Triclinic Co4Cu5AgAl4 from first principles

This crystal was built from Co2Ag3Al2 (C2/m; itself made from Al by substitution) by replacing 83.3% of the Ag by Cu in an ordered pattern.

Method
VASP relaxed the cell in r2SCAN, with PBE PAW potentials (Al, Co, Cu, Ag), a 500 eV cutoff, Gaussian smearing of 0.1 eV. A copy was also relaxed with PBEsol (VASP) and the machine-learned potential MACE-MPA-0.

Computing times, on virtual CPUs of a shared Intel Xeon server
Method | k-points | One run
r2SCAN (VASP) | 7×6×4 | not given
r2SCAN (GPAW) | 7×6×4 | 8 min on 8 CPUs
PBEsol (VASP) | 7×6×4 | not given
MGGAC (VASP) | 7×6×4 | not given
MACE-MPA-0 | n/a | under 1 s on 1 CPU
One run is the wall time to compute the 14-atom cell from scratch, at fixed geometry with those k-points, plus any analysis of its bands, orbitals and charges, which differs between methods.

The properties listed below are for a state with no moment on Co. The density of states is a broadened average over interpolated bands, and can be 20% or more from the value at the Fermi level itself. The k-mesh alone can make changes of about 3% in the density of states, so its trend here is hardly resolved.

Structure
data_Co4Cu5AgAl4
_symmetry_space_group_name_H-M 'P-1'
_symmetry_Int_Tables_number 2
_cell_length_a 4.603
_cell_length_b 5.597
_cell_length_c 7.434
_cell_angle_alpha 67.93
_cell_angle_beta 81.5
_cell_angle_gamma 72.31
loop_
_atom_site_label
_atom_site_fract_x
_atom_site_fract_y
_atom_site_fract_z
Al1 0.2678 0.6359 0.0923
Al2 0.2691 0.1414 0.0857
Co1 0.16 0.0471 0.8141
Co2 0.8353 0.4413 0.1883
Cu1 0 0 0.5
Ag1 0 0.5 0.5
Cu2 0.5587 0.2812 0.6404
Cu3 0.4462 0.2005 0.36

Properties
Property | Method and value
Formation energy (eV/atom) | r2SCAN gives −0.052, PBEsol gives −0.120, MACE-MPA-0 gives −0.120
Volume per atom (Å³) | r2SCAN gives 12.07, PBEsol gives 11.99, MACE-MPA-0 gives 12.46
Bulk modulus (GPa) | MACE-MPA-0 gives 137
Density of states within 0.4 eV of E_F (states/eV per atom) | r2SCAN gives 0.61, PBEsol gives 0.71

It has no band gap in r2SCAN, and the states at the Fermi level are mainly Co d. The force field EAM has no result, as it relaxes the crystal to another structure.

Stability
At 0 K, MACE-MPA-0 finds no imaginary vibration in a supercell of 56 atoms.